Relaxed structures: InGa2Sb3

In InGa2Sb3, every Sb atom was replaced by P or As. Each began in the structure of InGa2Sb3, and the atoms and the lattice relaxed within its symmetry.

InGa2Sb3 (P3m1), relaxed in r2SCAN (GPAW):
{"group": "P3m1", "cell": {"a": 4.416, "c": 21.905}, "sites": [["Ga", "1a", 0, 0, 0.164], ["Ga", "1a", 0, 0, 0.8418], ["Ga", "1b", "1/3", "2/3", 0.0029], ["Ga", "1b", "1/3", "2/3", 0.3249], ["In", "1a", 0, 0, 0.4956], ["In", "1b", "1/3", "2/3", 0.6735], ["Sb", "1a", 0, 0, 0.2859], ["Sb", "1a", 0, 0, 0.6241], ["Sb", "1a", 0, 0, 0.9636], ["Sb", "1b", "1/3", "2/3", 0.1247], ["Sb", "1b", "1/3", "2/3", 0.4464], ["Sb", "1b", "1/3", "2/3", 0.8026]]}

InGa2As3 (P3m1), relaxed in r2SCAN (GPAW):
{"group": "P3m1", "cell": {"a": 4.1, "c": 20.357}, "sites": [["As", "1a", 0, 0, 0.2855], ["As", "1a", 0, 0, 0.6238], ["As", "1a", 0, 0, 0.9641], ["As", "1b", "1/3", "2/3", 0.1248], ["As", "1b", "1/3", "2/3", 0.4454], ["As", "1b", "1/3", "2/3", 0.8033], ["Ga", "1a", 0, 0, 0.1641], ["Ga", "1a", 0, 0, 0.8426], ["Ga", "1b", "1/3", "2/3", 0.0033], ["Ga", "1b", "1/3", "2/3", 0.3246], ["In", "1a", 0, 0, 0.4949], ["In", "1b", "1/3", "2/3", 0.6736]]}
